Tetragonal Ru4NiAl5 from first principles

This crystal was derived from Ru4RhAl5 (P4/mmm; itself made from RuAl by substitution) by replacing Rh by Ni.

Quantum ESPRESSO relaxed the cell in PBEsol, with GBRV 1.5 ultrasoft PBEsol pseudopotentials, cutoffs of 45 Ry for the orbitals and 360 Ry for the density, and Gaussian smearing of 0.1 eV. A copy was also relaxed with the machine-learned potential PET-OMat-S.

Computing times, on virtual CPUs of a shared server
Method | k-points | One run
PBEsol (Quantum ESPRESSO) | 11×11×2 | 2.6 min on 8 CPUs
PET-OMat-S | n/a | under 1 s on 1 CPU
One run is the wall time to compute the 10-atom cell from scratch, at fixed geometry with those k-points, plus any analysis of its bands, orbitals and charges, which differs between methods.

The density of states is a broadened average over interpolated bands, and can be 20% or more from the value at the Fermi level itself. The properties listed below are for a state with no moment on Ni.

Property | Method and value
Formation energy (eV/atom) | PBEsol gives −0.643, PET-OMat-S gives −0.651
Volume per atom (Å³) | PBEsol gives 12.92, PET-OMat-S gives 13.29
Bulk modulus (GPa) | PET-OMat-S gives 185
Density of states at E_F (states/eV per atom) | PBEsol gives 0.66

It has no band gap in PBEsol, and the states at the Fermi level are mainly Ru d.

At 0 K, PET-OMat-S finds no imaginary vibration in a supercell of 40 atoms.

The crystal is tetragonal (P4/mmm). Its primitive cell in POSCAR format:
Ru4NiAl5
1.0
2.975 0 0
0 2.975 0
0 0 14.5975
Al Ru Ni
5 4 1
Direct
0 0 0
0 0 0.7965
0 0 0.5973
0 0 0.4027
0 0 0.2035
0.5 0.5 0.8984
0.5 0.5 0.6934
0.5 0.5 0.3066
0.5 0.5 0.1016
0.5 0.5 0.5